YCu5Te (P4/mmm)

YCu5Te was derived from YPd5Te (P4/mmm) by replacing Pd by Cu.

The geometry is from r2SCAN (500 eV cutoff) under symmetry constraints. Values from the hybrid HSE06, PBEsol and the machine-learned potential PET-OMat-S follow a separate relaxation.

Computing times, on virtual CPUs of a shared AMD EPYC server
Method | k-points | One run
r2SCAN | 9×9×5 | 40 s on 1 CPU
PBEsol | 9×9×5 | 29 s on 1 CPU
r2SCAN+SOC | 9×9×5 | 1.9 min on 6 CPUs
HSE06 | 7×7×4 | 41 s on 4 CPUs
HISS | 7×7×4 | 53 s on 4 CPUs
PET-OMat-S | n/a | under 1 s on 1 CPU
One run is the wall time to compute the 7-atom cell from scratch, at fixed geometry with those k-points, plus any analysis of its bands, orbitals and charges, which differs between methods.

A machine-learned potential finds that this structure, once disturbed, distorts and gains at least 195 meV per atom. HSE06 tends to make a metal's bands too wide and its moments too large, so a GGA is often nearer to measurement. The density of states is a broadened average over interpolated bands, and can be 20% or more from the value at the Fermi level itself.

data_YCu5Te
_symmetry_space_group_name_H-M 'P4/mmm'
_symmetry_Int_Tables_number 123
_cell_length_a 3.958
_cell_length_b 3.958
_cell_length_c 7.806
_cell_angle_alpha 90
_cell_angle_beta 90
_cell_angle_gamma 90
loop_
_atom_site_label
_atom_site_fract_x
_atom_site_fract_y
_atom_site_fract_z
Y1 0 0 0
Cu1 0.5 0.5 0
Cu2 0 0.5 0.2609
Te1 0.5 0.5 0.5

Formation energy (eV/atom): r2SCAN gives 0.138, HSE06 gives 0.088, PBEsol gives 0.136, PET-OMat-S gives 0.111
Volume per atom (Å³): r2SCAN gives 17.47, HSE06 gives 18.17, PBEsol gives 16.92, PET-OMat-S gives 17.82
Density of states at E_F (states/eV per atom): r2SCAN gives 0.43, HSE06 gives 0.39, PBEsol gives 0.47
Highest phonon at Γ (cm⁻¹): PBEsol gives 214, PET-OMat-S gives 199

It has no band gap in r2SCAN. It has none in HSE06 or HISS either.

At 0 K, PBEsol finds it unstable, with imaginary vibration at the zone centre (down to 40i cm⁻¹). In r2SCAN it is unstable against its elements.